Trigonal TiTa3Zr2N6 from first principles

This crystal was modelled from TiTa3Nb2N6 (R32; itself made from NbN by substitution) by replacing Nb by Zr.

How was it computed?
r2SCAN: meta-GGA DFT, gave the structure
HSE06: hybrid DFT, relaxed for itself

Computing times, on virtual CPUs of a shared AMD EPYC server
Method | k-points | One run
r2SCAN | 8×8×8 | 90 s on 1 CPU
r2SCAN+SOC | 8×8×8 | 1.9 min on 2 CPUs
HSE03 | 8×8×8 | 93 s on 8 CPUs
HSE06 | 8×8×8 | 1.8 min on 8 CPUs
PBEsol+DMFT (w2dynamics) | 8×8×8 | not given
One run is the wall time to compute the 12-atom cell from scratch, at fixed geometry with those k-points, plus any analysis of its bands, orbitals and charges, which differs between methods. DMFT's k-points and times are for primitive cells, which can have fewer atoms, and one run covers its bands and all the iterations of its loop.

The resistivity is only the part that phonons cause in a perfect, ordered crystal, by the Boltzmann equation with harmonic phonons and no thermal expansion. In tests, half of 74 compounds measured 1.1 to 2 times r2SCAN's value, or 1.2 to 2.1 times PBEsol's, in part from their defects. A quarter measured more, carbides often several times as much, and a few about a third less than was computed. Spin-orbit coupling is left out, and can matter with Ta: in tests with Ta, W, Re, Ir and Pt, leaving it out put the resistivity 4 to 36% low. The mean over directions is the inverse of the mean conductivity, and is near a polycrystal's value. HSE06 tends to make a metal's bands too wide and its moments too large, so a GGA is often nearer to measurement.

Where are the atoms?
data_TiTa3Zr2N6
_symmetry_space_group_name_H-M 'R32'
_symmetry_Int_Tables_number 155
_cell_length_a 5.228
_cell_length_b 5.228
_cell_length_c 16.529
_cell_angle_alpha 90
_cell_angle_beta 90
_cell_angle_gamma 120
loop_
_atom_site_label
_atom_site_fract_x
_atom_site_fract_y
_atom_site_fract_z
N1 0.0001 0.3279 0.0861
Ti1 0 0 0
Zr1 0 0 0.3333
Ta1 0 0.666 0.5

What does the calculation predict?
Property | r2SCAN | HSE06
Formation energy (eV/atom) | −1.555 | −1.480
Volume per atom (Å³) | 10.87 | 10.73
Resistivity from phonons at 300 K (mean over directions), in μΩ cm | 38.4 | n/a

It has no band gap in r2SCAN, and the states at the Fermi level are mainly Ti d, Zr d and Ta d. It has none in HSE03 or HSE06 either. PBEsol in a DFT program disagrees on the resistivity from phonons at 300 K (mean over directions), giving 25.5 μΩ cm. Dynamical mean-field theory (PBEsol+DMFT in w2dynamics; U = 4.6 eV and J = 0.57 eV on Ti d; a static U of 6 eV on N p) describes the paramagnet at 600 K. Such results depend on U and J, and some true Mott insulators stay metals. The paramagnet is a Fermi liquid. It has a mass enhancement of 1.1 and no large unscreened d moment.

What is known of its stability?
At 0 K, r2SCAN finds no imaginary vibration in a supercell of 96 atoms.